Relaxed structures: BaAg3In

Films of BaAg3In with (100) faces were cut to different thicknesses. Each has the bulk's composition, and bare surfaces. The in-plane lattice was held at the bulk's, and all atoms relaxed.

The (100) surface of BaAg3In (I4mm), 5.0 Å film, relaxed in r2SCAN:
10
Lattice="5.0706 0 0 0 10.1844 0 0 0 15.4992" pbc="T T F"
In 2.535 8.806 6.212
Ag 0 7.786 6.375
Ag 2.535 1.307 6.74
Ag 0 2.525 6.691
Ba 2.535 5.06 6.705
Ag 0 6.399 8.759
Ag 2.535 7.618 8.808
Ba 0 10.152 8.794
Ag 2.535 2.693 9.125
In 0 3.714 9.288

The (100) surface of BaAg3In (I4mm), 5.0 Å film, relaxed in PBEsol:
10
Lattice="4.9984 0 0 0 10.0769 0 0 0 15.4992" pbc="T T F"
In 2.499 8.727 6.114
Ag 0 7.662 6.476
Ag 2.499 1.301 6.654
Ba 2.499 5 6.746
Ag 0 2.525 6.817
Ag 2.499 7.563 8.683
Ag 0 6.339 8.846
Ba 0 10.039 8.753
Ag 2.499 2.624 9.023
In 0 3.689 9.385

The (100) surface of BaAg3In (I4mm), 7.5 Å film, relaxed in r2SCAN:
15
Lattice="5.0706 0 0 0 10.1844 0 0 0 17.9984" pbc="T T F"
In 2.535 8.763 6.32
Ag 0 7.756 6.548
Ag 2.535 1.303 6.587
Ag 0 2.441 6.564
Ba 2.535 5.081 6.631
Ba 0 0.028 8.999
Ag 2.535 2.647 8.999
In 0 3.797 8.999
Ag 0 6.502 8.999
Ag 2.535 7.699 8.999
Ag 2.535 1.303 11.411
Ag 0 2.441 11.434
Ba 2.535 5.081 11.367
Ag 0 7.756 11.451
In 2.535 8.763 11.679

The (100) surface of BaAg3In (I4mm), 7.5 Å film, relaxed in PBEsol:
15
Lattice="4.9984 0 0 0 10.0769 0 0 0 17.9984" pbc="T T F"
In 2.499 8.691 6.323
Ag 2.499 1.305 6.603
Ag 0 2.396 6.626
Ag 0 7.654 6.577
Ba 2.499 5.038 6.678
Ba 0 0.01 8.999
Ag 2.499 2.603 8.999
In 0 3.77 8.999
Ag 0 6.437 8.999
Ag 2.499 7.62 8.999
Ba 2.499 5.038 11.321
Ag 2.499 1.305 11.396
Ag 0 2.396 11.373
Ag 0 7.654 11.422
In 2.499 8.691 11.675

The (100) surface of BaAg3In (I4mm), 10.0 Å film, relaxed in r2SCAN:
20
Lattice="5.0706 0 0 0 10.1844 0 0 0 20.4976" pbc="T T F"
In 2.535 8.709 6.098
Ag 2.535 1.232 6.544
Ba 2.535 5.092 6.63
Ag 0 7.732 6.649
Ag 0 2.43 6.72
Ag 2.535 7.713 8.788
Ag 2.535 2.644 8.903
Ba 0 0.031 9.044
In 0 3.782 9.129
Ag 0 6.511 9.087
Ag 2.535 1.419 11.41
In 2.535 8.874 11.369
Ba 2.535 5.123 11.453
Ag 0 7.736 11.595
Ag 0 2.621 11.709
Ag 2.535 2.64 13.848
Ag 2.535 7.522 13.778
Ba 0 0 13.868
Ag 0 6.324 13.954
In 0 3.617 14.4

The (100) surface of BaAg3In (I4mm), 10.0 Å film, relaxed in PBEsol:
20
Lattice="4.9984 0 0 0 10.0769 0 0 0 20.4976" pbc="T T F"
In 2.499 8.614 6.096
Ag 2.499 1.224 6.482
Ba 2.499 5.045 6.676
Ag 0 2.411 6.827
Ag 0 7.609 6.756
Ag 2.499 7.622 8.744
Ag 2.499 2.611 8.799
Ba 0 0.029 9.049
In 0 3.757 9.209
Ag 0 6.47 9.207
Ag 2.499 1.432 11.29
In 2.499 8.795 11.288
Ba 2.499 5.068 11.448
Ag 0 7.649 11.699
Ag 0 2.583 11.754
Ag 2.499 2.571 13.742
Ag 2.499 7.449 13.671
Ba 0 0.007 13.822
Ag 0 6.263 14.015
In 0 3.575 14.402
